Relaxed structures: In2Sn7

In In2Sn7, every Sn atom was replaced by Si or Sb. Each began in the structure of In2Sn7, and the atoms and the lattice relaxed within its symmetry.

In2Sn7 (P-31m), relaxed in PBEsol (VASP):
{"group": "P-31m", "cell": {"a": 5.739, "c": 8.324}, "sites": [["In", "2c", "1/3", "2/3", 0], ["Sn", "1a", 0, 0, 0], ["Sn", "6k", 0, 0.3323, 0.336]]}

In2Sn7 (P-31m), relaxed in vdW-DF2 (VASP):
{"group": "P-31m", "cell": {"a": 6.201, "c": 8.908}, "sites": [["In", "2c", "1/3", "2/3", 0], ["Sn", "1a", 0, 0, 0], ["Sn", "6k", 0, 0.3258, 0.3428]]}

In2Si7 (P-31m), unstable to distortion according to a learned potential, relaxed in PBEsol (VASP):
{"group": "P-31m", "cell": {"a": 5.04, "c": 7.15}, "sites": [["In", "2c", "1/3", "2/3", 0], ["Si", "1a", 0, 0, 0], ["Si", "6k", 0, 0.3267, 0.3637]]}

In2Sb7 (P-31m), unstable to distortion according to a learned potential, relaxed in PBEsol (VASP):
{"group": "P-31m", "cell": {"a": 5.895, "c": 7.946}, "sites": [["In", "2c", "1/3", "2/3", 0], ["Sb", "1a", 0, 0, 0], ["Sb", "6k", 0, 0.3124, 0.3313]]}

In2Sb7 (P-31m), unstable to distortion according to a learned potential, relaxed in vdW-DF2 (VASP):
{"group": "P-31m", "cell": {"a": 6.605, "c": 9.165}, "sites": [["In", "2c", "1/3", "2/3", 0], ["Sb", "1a", 0, 0, 0], ["Sb", "6k", 0, 0.26, 0.3085]]}
